Relaxed structures: AgCuHgSnS4

In AgCuHgSnS4, every Sn atom was replaced by Zr, Hf or Pb. Each began in the structure of AgCuHgSnS4, and the atoms and the lattice relaxed within its symmetry.

AgCuHgSnS4 (I-4), relaxed in PBEsol (GPAW):
{"group": "I-4", "cell": {"a": 5.689, "c": 11.072}, "sites": [["Ag", "2a", 0, 0, 0], ["Cu", "2b", 0, 0, 0.5], ["Hg", "2d", 0, 0.5, 0.75], ["S", "8g", 0.2234, 0.2428, 0.3844], ["Sn", "2c", 0, 0.5, 0.25]]}

AgCuHgZrS4 (I-4), relaxed in PBEsol (GPAW):
{"group": "I-4", "cell": {"a": 5.685, "c": 11.008}, "sites": [["Ag", "2a", 0, 0, 0], ["Cu", "2b", 0, 0, 0.5], ["Hg", "2d", 0, 0.5, 0.75], ["S", "8g", 0.2226, 0.2431, 0.3825], ["Zr", "2c", 0, 0.5, 0.25]]}

AgCuHgHfS4 (I-4), relaxed in PBEsol (GPAW):
{"group": "I-4", "cell": {"a": 5.68, "c": 10.988}, "sites": [["Ag", "2a", 0, 0, 0], ["Cu", "2b", 0, 0, 0.5], ["Hf", "2c", 0, 0.5, 0.25], ["Hg", "2d", 0, 0.5, 0.75], ["S", "8g", 0.221, 0.2446, 0.3818]]}

AgCuHgPbS4 (I-4), relaxed in PBEsol (GPAW):
{"group": "I-4", "cell": {"a": 5.759, "c": 11.181}, "sites": [["Ag", "2a", 0, 0, 0], ["Cu", "2b", 0, 0, 0.5], ["Hg", "2d", 0, 0.5, 0.75], ["Pb", "2c", 0, 0.5, 0.25], ["S", "8g", 0.2317, 0.7651, 0.61]]}
